Ti2Cr2FeBi2 (I4/m)

The starting structure is that of Ti4FeBi2 (I4/m), with the Ti on one of its sites replaced by Cr.

VASP relaxed the atoms and the lattice in PBE, with PBE PAW potentials (Ti_pv, Cr_pv, Fe_pv, Bi), a 520 eV cutoff, Gaussian smearing of 0.1 eV and 6×6×6 k-points along the computed cell's own vectors. The spins are collinear and spin–orbit coupling is left out, so no moment has an orbital part. An atom's moment is the part within a sphere round it, so the atoms' moments needn't add up to the cell's. In a test, such moments on V to Ni lay typically 0.2 to 0.4 μB from measured ordered moments. In a test, a search of spin orders like the one below ended with antiparallel spins for three in four known antiferromagnets, and with parallel ones for seven in eight ferromagnets.

Computing times, on virtual CPUs of a shared Intel Xeon server
Method | k-points | Work | Runs | Total CPU time
PBE (VASP) | 6×6×6 | 1 cell of 14 atoms, relaxed | 9 | 19 h
A total includes any relaxation, mostly from another method's geometry, and further runs for band edges, spin states, other properties or references, whose cells and meshes can differ.

The PBE formation energy is against the pure elements, each relaxed by the same method, and has no fitted corrections. In a test on known compounds, such values lay typically 0.05 eV per atom from measured enthalpies, and over 0.18 in one case of ten.

Net spin moment of the 14-atom cell: PBE gives 8.29 μB
Formation energy: PBE gives 0.053 eV/atom
Volume: PBE gives 18.32 Å³ per atom

In PBE the state given has antiparallel spins that don't cancel, and no gap or one of under 0.1 eV. Its spins started with sizes of 3 μB on Cr and 3 μB on Fe. The crystal was first relaxed from a start with parallel spins, and two other patterns of signs were then tried at that geometry. The first state is the one given. The nearest other had antiparallel spins that cancel, and lay 15 meV per atom of Cr or Fe above it. An order that wasn't tried may lie lower. The relaxation kept the symmetry of the atoms and their starting spins. Any distortions of under 0.02 Å were then averaged out.

As the formation energy is positive, the crystal is unstable against its elements in this method.

The crystal is tetragonal, I4/m (No. 87), with a = 10.431 Å, c = 4.716 Å. These and the sites are of the conventional cell, and the computed one has 14 atoms.

Element | Site | Position | Spin moment in PBE (μB)
Ti | 8h | 0.4205, 0.3089, 0 | −0.43
Cr | 8h | 0.1955, 0.0836, 0 | 2.08
Fe | 4e | 0, 0, 0.2411 | 0.95
Bi | 8h | 0.1384, 0.3578, 0 | −0.09